Relaxed structures: Ag2CuInS4

The Cu and Ag atoms of Ag2CuInS4 were arranged in different patterns on the sites that they share. All patterns used one cell of 16 atoms with 6 of these sites, and the atoms and the lattice relaxed.

Ag2CuInS4 (C2), relaxed in r2SCAN (VASP):
{"group": "C2", "cell": {"a": 8.04, "b": 10.855, "c": 5.684, "beta": 134.95}, "sites": [["Ag", "2a", 0, 0.9998, 0], ["Ag", "2b", 0, 0.7502, 0.5], ["Cu", "2a", 0, 0.5001, 0], ["In", "2b", 0, 0.2499, 0.5], ["S", "4c", 0.2315, 0.3835, 0.9991], ["S", "4c", 0.2324, 0.6165, 0.4645]]}

Ag2CuInS4 (C2), relaxed in PBEsol (VASP):
{"group": "C2", "cell": {"a": 7.936, "b": 10.817, "c": 5.612, "beta": 134.93}, "sites": [["Ag", "2a", 0, 0.9998, 0], ["Ag", "2b", 0, 0.7502, 0.5], ["Cu", "2a", 0, 0.5001, 0], ["In", "2b", 0, 0.25, 0.5], ["S", "4c", 0.231, 0.6157, 0.4671], ["S", "4c", 0.2357, 0.3843, 0.0047]]}

Ag2CuInS4 (Fmm2), relaxed in r2SCAN (VASP):
{"group": "Fmm2", "cell": {"a": 7.719, "b": 7.72, "c": 11.765}, "sites": [["Ag", "8b", 0.25, 0.25, 0.4834], ["Cu", "4a", 0, 0, 0.7335], ["In", "4a", 0, 0, 0.2334], ["S", "8c", 0, 0.2324, 0.6166], ["S", "8d", 0.2325, 0, 0.8503]]}

Ag2CuInS4 (Fmm2), relaxed in PBEsol (VASP):
{"group": "Fmm2", "cell": {"a": 7.666, "b": 7.67, "c": 11.587}, "sites": [["Ag", "8b", 0.25, 0.25, 0.4833], ["Cu", "4a", 0, 0, 0.7334], ["In", "4a", 0, 0, 0.2334], ["S", "8c", 0, 0.231, 0.6151], ["S", "8d", 0.2311, 0, 0.8519]]}

Ag2CuInS4 (Aem2), relaxed in PBEsol (VASP):
{"group": "Aem2", "cell": {"a": 7.894, "b": 7.803, "c": 11.073}, "sites": [["Ag", "4b", 0.5, 0, 0.4791], ["Ag", "4c", 0.2436, 0.25, 0.7321], ["Cu", "4a", 0, 0, 0.4854], ["In", "4c", 0.2372, 0.25, 0.2336], ["S", "4c", 0.0043, 0.25, 0.5891], ["S", "4c", 0.4993, 0.25, 0.1123], ["S", "8d", 0.2317, 0.0034, 0.868]]}

Ag2CuInS4 (Ama2), relaxed in PBEsol (VASP):
{"group": "Ama2", "cell": {"a": 7.84, "b": 7.956, "c": 10.911}, "sites": [["Ag", "4a", 0, 0, 0.994], ["Ag", "4b", 0.25, 0.2653, 0.7315], ["Cu", "4a", 0, 0, 0.478], ["In", "4b", 0.25, 0.2612, 0.2351], ["S", "4b", 0.25, 0.008, 0.3705], ["S", "4b", 0.25, 0.0165, 0.8627], ["S", "8c", 0.0016, 0.2298, 0.5979]]}
